Relaxed structures: S

In pure S, every S atom was replaced by Se or Te. Each began in the structure of S, and the atoms and the lattice relaxed within its symmetry.

S (Cmcm), relaxed in r2SCAN+D3(BJ) (VASP):
{"group": "Cmcm", "cell": {"a": 9.499, "b": 5.182, "c": 3.857}, "sites": [["S", "8g", 0.0987, 0.186, 0.75]]}

S (Cmcm), relaxed in rev-vdW-DF2 (Quantum ESPRESSO):
{"group": "Cmcm", "cell": {"a": 9.49, "b": 5.175, "c": 3.886}, "sites": [["S", "8g", 0.1002, 0.1884, 0.75]]}

S (Cmcm), relaxed in optB86b-vdW (VASP):
{"group": "Cmcm", "cell": {"a": 9.476, "b": 5.137, "c": 3.876}, "sites": [["S", "8g", 0.0999, 0.1894, 0.75]]}

S (Cmcm), relaxed in BEEF-vdW (VASP):
{"group": "Cmcm", "cell": {"a": 10.227, "b": 5.616, "c": 3.982}, "sites": [["S", "8g", 0.0923, 0.1741, 0.75]]}

S (Cmcm), relaxed in vdW-DF (SIESTA):
{"group": "Cmcm", "cell": {"a": 9.962, "b": 5.407, "c": 4.042}, "sites": [["S", "8g", 0.0973, 0.1848, 0.75]]}

Se (Cmcm), unstable to distortion according to a learned potential, relaxed in r2SCAN+D3(BJ) (VASP):
{"group": "Cmcm", "cell": {"a": 10.027, "b": 5.556, "c": 4.187}, "sites": [["Se", "8g", 0.1077, 0.1897, 0.75]]}

Se (Cmcm), unstable to distortion according to a learned potential, relaxed in optB86b-vdW (VASP):
{"group": "Cmcm", "cell": {"a": 9.934, "b": 5.541, "c": 4.186}, "sites": [["Se", "8g", 0.1104, 0.1934, 0.75]]}

Se (Cmcm), unstable to distortion according to a learned potential, relaxed in BEEF-vdW (VASP):
{"group": "Cmcm", "cell": {"a": 10.841, "b": 6.082, "c": 4.335}, "sites": [["Se", "8g", 0.1011, 0.1762, 0.75]]}

Se (Cmcm), unstable to distortion according to a learned potential, relaxed in vdW-DF (SIESTA):
{"group": "Cmcm", "cell": {"a": 10.715, "b": 5.9, "c": 4.46}, "sites": [["Se", "8g", 0.1054, 0.1873, 0.75]]}

Te (Fmmm), unstable to distortion according to a learned potential, relaxed in r2SCAN+D3(BJ) (VASP):
{"group": "Fmmm", "cell": {"a": 4.295, "b": 4.608, "c": 12.481}, "sites": [["Te", "8i", 0, 0, 0.1211]]}

Te (Fmmm), unstable to distortion according to a learned potential, relaxed in rev-vdW-DF2 (Quantum ESPRESSO):
{"group": "Fmmm", "cell": {"a": 4.321, "b": 4.632, "c": 12.477}, "sites": [["Te", "8i", 0, 0, 0.1225]]}

Te (Fmmm), unstable to distortion according to a learned potential, relaxed in optB86b-vdW (VASP):
{"group": "Fmmm", "cell": {"a": 4.308, "b": 4.641, "c": 12.418}, "sites": [["Te", "8i", 0, 0, 0.1229]]}

Te (Fmmm), unstable to distortion according to a learned potential, relaxed in BEEF-vdW (VASP):
{"group": "Fmmm", "cell": {"a": 4.467, "b": 4.612, "c": 12.935}, "sites": [["Te", "8i", 0, 0, 0.1184]]}
